Relaxed structures: Sr3HfFe2O9

One point defect at a time was put into Sr3HfFe2O9: Fe vacancy; Sr vacancy (site 2 of 2). The perfect cell has 45 atoms. Its lattice was held, and the atoms relaxed.

Sr3HfFe2O9 (P-3m1), spin-polarized, relaxed in PBEsol (doubtful):
{"group": "P-3m1", "cell": {"a": 5.469, "c": 6.731}, "sites": [["Fe", "2d", "1/3", "2/3", 0.8424], ["Hf", "1b", 0, 0, 0.5], ["O", "3e", 0, 0.5, 0], ["O", "6i", 0.1734, 0.3468, 0.678], ["Sr", "1a", 0, 0, 0], ["Sr", "2d", "1/3", "2/3", 0.3204]]}

A neutral Fe vacancy in Sr3HfFe2O9 (P-3m1), 45-atom cell, spin-polarized, relaxed in r2SCAN:
{"group": "R3", "cell": {"a": 9.602, "c": 20.432}, "sites": [["Fe", "3a", 0, 0, 0.0556], ["Fe", "3a", 0, 0, 0.7191], ["Fe", "9b", 0.0041, 0.3369, 0.2783], ["Hf", "9b", 0.0022, 0.6622, 0.4996], ["O", "9b", 0.0015, 0.1628, 0.003], ["O", "9b", 0.0019, 0.8236, 0.4438], ["O", "9b", 0.0032, 0.4889, 0.5607], ["O", "9b", 0.0054, 0.8462, 0.7735], ["O", "9b", 0.0054, 0.1921, 0.327], ["O", "9b", 0.0067, 0.1652, 0.6664], ["O", "9b", 0.16, 0.1508, 0.1093], ["O", "9b", 0.1609, 0.3384, 0.2244], ["O", "9b", 0.1691, 0.3403, 0.5614], ["Sr", "3a", 0, 0, 0.2338], ["Sr", "3a", 0, 0, 0.5466], ["Sr", "3a", 0, 0, 0.8967], ["Sr", "9b", 0.0055, 0.6669, 0.0026], ["Sr", "9b", 0.0198, 0.3517, 0.1041]]}

A neutral Fe vacancy in Sr3HfFe2O9 (P-3m1), 45-atom cell, spin-polarized, relaxed in PBEsol:
{"group": "R3", "cell": {"a": 9.472, "c": 20.194}, "sites": [["Fe", "3a", 0, 0, 0.0549], ["Fe", "3a", 0, 0, 0.7192], ["Fe", "9b", 0.0013, 0.331, 0.6133], ["Hf", "9b", 0.0056, 0.6719, 0.8334], ["O", "9b", 0.0003, 0.8248, 0.443], ["O", "9b", 0.0021, 0.188, 0.3287], ["O", "9b", 0.0023, 0.4874, 0.5606], ["O", "9b", 0.0045, 0.1642, 0.6667], ["O", "9b", 0.0068, 0.8473, 0.7734], ["O", "9b", 0.1573, 0.1525, 0.107], ["O", "9b", 0.1588, 0.3353, 0.2259], ["O", "9b", 0.1664, 0.3368, 0.5603], ["O", "9b", 0.1667, 0.0048, 0.0003], ["Sr", "3a", 0, 0, 0.2371], ["Sr", "3a", 0, 0, 0.547], ["Sr", "3a", 0, 0, 0.8955], ["Sr", "9b", 0.0004, 0.6732, 0.3359], ["Sr", "9b", 0.0007, 0.3141, 0.4381]]}

A neutral Sr vacancy (site 2 of 2) in Sr3HfFe2O9 (P-3m1), 45-atom cell, spin-polarized, relaxed in r2SCAN:
{"group": "R3", "cell": {"a": 9.602, "c": 20.432}, "sites": [["Fe", "3a", 0, 0, 0.0549], ["Fe", "3a", 0, 0, 0.3872], ["Fe", "3a", 0, 0, 0.7201], ["Fe", "9b", 0.0038, 0.3336, 0.2784], ["Hf", "9b", 0.002, 0.6746, 0.5011], ["O", "9b", 0.0015, 0.4971, 0.5601], ["O", "9b", 0.0023, 0.837, 0.7734], ["O", "9b", 0.0055, 0.1643, 0.0033], ["O", "9b", 0.0113, 0.4969, 0.8918], ["O", "9b", 0.1533, 0.486, 0.3331], ["O", "9b", 0.1602, 0.1575, 0.1095], ["O", "9b", 0.1654, 0.1652, 0.4367], ["O", "9b", 0.1662, 0.3476, 0.5595], ["O", "9b", 0.1675, 0.0031, 0.3321], ["Sr", "3a", 0, 0, 0.2255], ["Sr", "3a", 0, 0, 0.8949], ["Sr", "9b", 0.001, 0.3322, 0.1075], ["Sr", "9b", 0.0018, 0.6705, 0.6661]]}

A neutral Sr vacancy (site 2 of 2) in Sr3HfFe2O9 (P-3m1), 45-atom cell, spin-polarized, relaxed in PBEsol:
{"group": "R3", "cell": {"a": 9.472, "c": 20.194}, "sites": [["Fe", "3a", 0, 0, 0.0539], ["Fe", "3a", 0, 0, 0.3856], ["Fe", "3a", 0, 0, 0.7179], ["Fe", "9b", 0.0002, 0.3339, 0.9464], ["Hf", "9b", 0.0011, 0.676, 0.501], ["O", "9b", 0.0014, 0.4977, 0.5595], ["O", "9b", 0.0017, 0.8396, 0.4361], ["O", "9b", 0.003, 0.1671, 0.0013], ["O", "9b", 0.0082, 0.4939, 0.8926], ["O", "9b", 0.1604, 0.16, 0.1082], ["O", "9b", 0.1607, 0.4938, 0.3361], ["O", "9b", 0.1611, 0.1598, 0.7742], ["O", "9b", 0.1612, 0.3427, 0.5603], ["O", "9b", 0.1677, 0.0035, 0.332], ["Sr", "3a", 0, 0, 0.2257], ["Sr", "3a", 0, 0, 0.893], ["Sr", "9b", 0.0002, 0.6727, 0.6659], ["Sr", "9b", 0.0023, 0.3342, 0.7742]]}
